Relaxed structures: TiNiGe4

In TiNiGe4, every Ge atom was replaced by Al or Si. Each began in the structure of TiNiGe4, and the atoms and the lattice relaxed within its symmetry.

TiNiGe4 (F222), unstable to distortion according to a learned potential, relaxed in PBEsol:
{"group": "F222", "cell": {"a": 5.16, "b": 8.228, "c": 8.616}, "sites": [["Ge", "8f", 0, 0.1883, 0], ["Ge", "8i", 0.25, 0.0761, 0.25], ["Ni", "4b", 0, 0, 0.5], ["Ti", "4d", 0.25, 0.25, 0.75]]}

TiNiGe4 (F222), unstable to distortion according to a learned potential, relaxed in r2SCAN+rVV10:
{"group": "F222", "cell": {"a": 5.254, "b": 8.322, "c": 8.504}, "sites": [["Ge", "8f", 0, 0.1941, 0], ["Ge", "8i", 0.25, 0.0741, 0.25], ["Ni", "4b", 0, 0, 0.5], ["Ti", "4d", 0.25, 0.25, 0.75]]}

TiNiGe4 (F222), unstable to distortion according to a learned potential, relaxed in HSE06:
{"group": "F222", "cell": {"a": 5.264, "b": 8.351, "c": 8.507}, "sites": [["Ge", "8f", 0, 0.1956, 0], ["Ge", "8i", 0.25, 0.0725, 0.25], ["Ni", "4b", 0, 0, 0.5], ["Ti", "4d", 0.25, 0.25, 0.75]]}

TiNiGe4 (F222), unstable to distortion according to a learned potential, relaxed in HSEsol+SOC:
{"group": "F222", "cell": {"a": 5.19, "b": 8.244, "c": 8.464}, "sites": [["Ge", "8f", 0, 0.1944, 0], ["Ge", "8i", 0.25, 0.0736, 0.25], ["Ni", "4b", 0, 0, 0.5], ["Ti", "4d", 0.25, 0.25, 0.75]]}

TiNiAl4 (F222), relaxed in PBEsol:
{"group": "F222", "cell": {"a": 4.853, "b": 8.108, "c": 8.977}, "sites": [["Al", "8f", 0, 0.1756, 0], ["Al", "8i", 0.25, 0.0852, 0.25], ["Ni", "4b", 0, 0, 0.5], ["Ti", "4d", 0.25, 0.25, 0.75]]}

TiNiAl4 (F222), relaxed in r2SCAN+rVV10:
{"group": "F222", "cell": {"a": 4.857, "b": 8.101, "c": 8.973}, "sites": [["Al", "8f", 0, 0.1752, 0], ["Al", "8i", 0.25, 0.0862, 0.25], ["Ni", "4b", 0, 0, 0.5], ["Ti", "4d", 0.25, 0.25, 0.75]]}

TiNiAl4 (F222), relaxed in HSE06:
{"group": "F222", "cell": {"a": 4.877, "b": 8.195, "c": 8.959}, "sites": [["Al", "8f", 0, 0.1776, 0], ["Al", "8i", 0.25, 0.0887, 0.25], ["Ni", "4b", 0, 0, 0.5], ["Ti", "4d", 0.25, 0.25, 0.75]]}

TiNiAl4 (F222), relaxed in HSEsol+SOC:
{"group": "F222", "cell": {"a": 4.853, "b": 8.112, "c": 8.909}, "sites": [["Al", "8f", 0, 0.1778, 0], ["Al", "8i", 0.25, 0.0883, 0.25], ["Ni", "4b", 0, 0, 0.5], ["Ti", "4d", 0.25, 0.25, 0.75]]}

TiNiSi4 (F222), unstable to distortion according to a learned potential, relaxed in r2SCAN:
{"group": "F222", "cell": {"a": 4.635, "b": 7.903, "c": 8.556}, "sites": [["Ni", "4b", 0, 0, 0.5], ["Si", "8f", 0, 0.1696, 0], ["Si", "8i", 0.25, 0.0842, 0.25], ["Ti", "4d", 0.25, 0.25, 0.75]]}

TiNiSi4 (F222), unstable to distortion according to a learned potential, relaxed in r2SCAN+rVV10:
{"group": "F222", "cell": {"a": 4.625, "b": 7.882, "c": 8.547}, "sites": [["Ni", "4b", 0, 0, 0.5], ["Si", "8f", 0, 0.1696, 0], ["Si", "8i", 0.25, 0.0842, 0.25], ["Ti", "4d", 0.25, 0.25, 0.75]]}

TiNiSi4 (F222), unstable to distortion according to a learned potential, relaxed in HSE06:
{"group": "F222", "cell": {"a": 4.689, "b": 7.911, "c": 8.482}, "sites": [["Ni", "4b", 0, 0, 0.5], ["Si", "8f", 0, 0.1752, 0], ["Si", "8i", 0.25, 0.0834, 0.25], ["Ti", "4d", 0.25, 0.25, 0.75]]}

TiNiSi4 (F222), unstable to distortion according to a learned potential, relaxed in HSEsol+SOC:
{"group": "F222", "cell": {"a": 4.655, "b": 7.85, "c": 8.432}, "sites": [["Ni", "4b", 0, 0, 0.5], ["Si", "8f", 0, 0.1754, 0], ["Si", "8i", 0.25, 0.0833, 0.25], ["Ti", "4d", 0.25, 0.25, 0.75]]}

TiNiSi4 (F222), held on the lattice of TiNiGe4, relaxed in r2SCAN:
{"group": "F222", "cell": {"a": 5.301, "b": 8.377, "c": 8.493}, "sites": [["Ni", "4b", 0, 0, 0.5], ["Si", "8f", 0, 0.2087, 0], ["Si", "8i", 0.25, 0.0829, 0.25], ["Ti", "4d", 0.25, 0.25, 0.75]]}

TiNiSi4 (F222), held on the lattice of TiNiGe4, relaxed in PBEsol:
{"group": "F222", "cell": {"a": 5.16, "b": 8.228, "c": 8.616}, "sites": [["Ni", "4b", 0, 0, 0.5], ["Si", "8f", 0, 0.1949, 0], ["Si", "8i", 0.25, 0.0823, 0.25], ["Ti", "4d", 0.25, 0.25, 0.75]]}

TiNiSi4 (F222), held on the lattice of TiNiGe4, relaxed in r2SCAN+rVV10:
{"group": "F222", "cell": {"a": 5.253, "b": 8.322, "c": 8.505}, "sites": [["Ni", "4b", 0, 0, 0.5], ["Si", "8f", 0, 0.2051, 0], ["Si", "8i", 0.25, 0.0827, 0.25], ["Ti", "4d", 0.25, 0.25, 0.75]]}

TiNiSi4 (F222), held on the lattice of TiNiGe4, relaxed in HSE06:
{"group": "F222", "cell": {"a": 5.266, "b": 8.35, "c": 8.504}, "sites": [["Ni", "4b", 0, 0, 0.5], ["Si", "8f", 0, 0.2046, 0], ["Si", "8i", 0.25, 0.0792, 0.25], ["Ti", "4d", 0.25, 0.25, 0.75]]}

TiNiSi4 (F222), held on the lattice of TiNiGe4, relaxed in HSEsol+SOC:
{"group": "F222", "cell": {"a": 5.19, "b": 8.245, "c": 8.465}, "sites": [["Ni", "4b", 0, 0, 0.5], ["Si", "8f", 0, 0.2021, 0], ["Si", "8i", 0.25, 0.0794, 0.25], ["Ti", "4d", 0.25, 0.25, 0.75]]}
